Crystal record: BaIn3Bi2 (C2/m)

The starting structure is a calculated one from the Alexandria database (agm003427166).

The DFT code relaxed the cell in PBEsol, with the DFT code's soft PAW datasets, plane waves to 420 eV, Gaussian smearing of 0.1 eV. That geometry also served for the hybrid HSE06 and the hybrid HISS. A copy was also relaxed with r2SCAN.

Computing times, on virtual CPUs of a shared AMD EPYC server
Method | k-points | One run
PBEsol | 6×6×4 | 1.9 min on 1 CPU
r2SCAN | 6×6×4 | 66 s on 2 CPUs
HSE06 | 6×6×4 | 2.9 min on 12 CPUs
HISS | 6×6×4 | 73 s on 12 CPUs
One run is the wall time to compute the 12-atom cell from scratch, at fixed geometry with those k-points, plus any analysis of its bands, orbitals and charges, which differs between methods.

HSE06 tends to make a metal's bands too wide and its moments too large, so a GGA is often nearer to measurement. HISS tends to make a metal's bands too wide and its moments too large, so a GGA is often nearer to measurement. HISS is a doubly range-separated hybrid on PBE, with exact exchange only at middle range. The density of states is a broadened average over interpolated bands, and can be 20% or more from the value at the Fermi level itself.

Formation energy (eV/atom): PBEsol gives −0.322, r2SCAN gives −0.386
Volume per atom (Å³): PBEsol gives 31.33, r2SCAN gives 33.41
Bulk modulus (GPa): PBEsol gives 23, r2SCAN gives 27
Density of states within 0.4 eV of E_F (states/eV per atom): PBEsol gives 0.41, HSE06 gives 0.33, r2SCAN gives 0.37, HISS gives 0.31
Shear modulus (GPa): PBEsol gives 11, r2SCAN gives 11
Debye temperature from elasticity (K): PBEsol gives 125, r2SCAN gives 124
Highest phonon at Γ (cm⁻¹): PBEsol gives 137, r2SCAN gives 144

It has no band gap in PBEsol, and the states at the Fermi level are mainly In p and Bi p. It has none in HSE06 or HISS either. The machine-learned potential MACE-MPA-0 has no result, as it relaxes the parent to another structure.

At 0 K, PBEsol finds no imaginary vibration at the zone centre.

The crystal is monoclinic (C2/m). Its primitive cell in extended XYZ format, in Å:
12
Lattice="8.3689 -2.8534 -0.0903 8.3689 2.8534 -0.0903 -5.0961 0 7.9278" pbc="T T T"
In -1.193 0 2.9
In 12.835 0 4.848
In 1.748 0 4.358
In 9.894 0 3.39
In 4.744 0 2.865
In 6.897 0 4.882
Ba 1.884 0 0.8
Ba 9.758 0 6.947
Bi -0.827 0 6.092
Bi 12.469 0 1.656
Bi 3.979 0 6.419
Bi 7.663 0 1.328